Relaxed structures: HgN2

In HgN2, one Hg atom in 12 was replaced by Al or In. All runs used one cell of 36 atoms, in which the atoms and the lattice relaxed.

HgN2 (C2/m), relaxed in r2SCAN (our DFT code):
{"group": "C2/m", "cell": {"a": 3.553, "b": 5.932, "c": 7.643, "beta": 96.47}, "sites": [["Hg", "2a", 0, 0, 0], ["N", "4i", 0.0486, 0.5, 0.4346]]}

HgN2 (C2/m), relaxed in PBEsol (VASP):
{"group": "C2/m", "cell": {"a": 3.378, "b": 5.829, "c": 7.567, "beta": 94.73}, "sites": [["Hg", "2a", 0, 0, 0], ["N", "4i", 0.0317, 0.5, 0.429]]}

HgN2 (C2/m), relaxed in r2SCAN+D3(BJ)-ATM+SOC (our DFT code):
{"group": "C2/m", "cell": {"a": 3.451, "b": 5.737, "c": 7.33, "beta": 96.32}, "sites": [["Hg", "2a", 0, 0, 0], ["N", "4i", 0.0456, 0.5, 0.4308]]}

HgN2 (C2/m), relaxed in HSE06 (our DFT code):
{"group": "C2/m", "cell": {"a": 3.891, "b": 6.476, "c": 8.794, "beta": 96.63}, "sites": [["Hg", "2a", 0, 0, 0], ["N", "4i", 0.0716, 0.5, 0.4504]]}

In substituting for Hg in HgN2 (C2/m), 1 in 12, relaxed in r2SCAN (our DFT code):
{"group": "C2/m", "cell": {"a": 16.473, "b": 11.861, "c": 9.954, "beta": 114.57}, "sites": [["Hg", "2b", 0, 0.5, 0], ["Hg", "4h", 0, 0.2479, 0.5], ["Hg", "4i", 0.0042, 0, 0.3369], ["Hg", "4i", 0.0134, 0.5, 0.6806], ["Hg", "8j", 0.0004, 0.2543, 0.1632], ["In", "2a", 0, 0, 0], ["N", "4i", 0.1987, 0, 0.9791], ["N", "4i", 0.2045, 0, 0.288], ["N", "4i", 0.2065, 0.5, 0.3115], ["N", "4i", 0.2211, 0, 0.6542], ["N", "4i", 0.2243, 0.5, 0.6381], ["N", "4i", 0.2303, 0.5, 0.9981], ["N", "8j", 0.2131, 0.2501, 0.1433], ["N", "8j", 0.2139, 0.2497, 0.8118], ["N", "8j", 0.214, 0.2425, 0.4772]]}

In substituting for Hg in HgN2 (C2/m), 1 in 12, relaxed in r2SCAN+D3(BJ)-ATM+SOC (our DFT code):
{"group": "C2/m", "cell": {"a": 15.964, "b": 11.537, "c": 9.672, "beta": 114.75}, "sites": [["Hg", "2b", 0, 0.5, 0], ["Hg", "4h", 0, 0.2468, 0.5], ["Hg", "4i", 0.0042, 0, 0.3378], ["Hg", "4i", 0.0125, 0.5, 0.6762], ["Hg", "8j", 0.0005, 0.2556, 0.1654], ["In", "2a", 0, 0, 0], ["N", "4i", 0.2028, 0, 0.9806], ["N", "4i", 0.2072, 0, 0.2909], ["N", "4i", 0.2083, 0.5, 0.313], ["N", "4i", 0.217, 0, 0.6521], ["N", "4i", 0.219, 0.5, 0.634], ["N", "4i", 0.2234, 0.5, 0.9927], ["N", "8j", 0.2117, 0.2499, 0.8105], ["N", "8j", 0.2127, 0.2428, 0.4769], ["N", "8j", 0.2128, 0.2503, 0.1436]]}
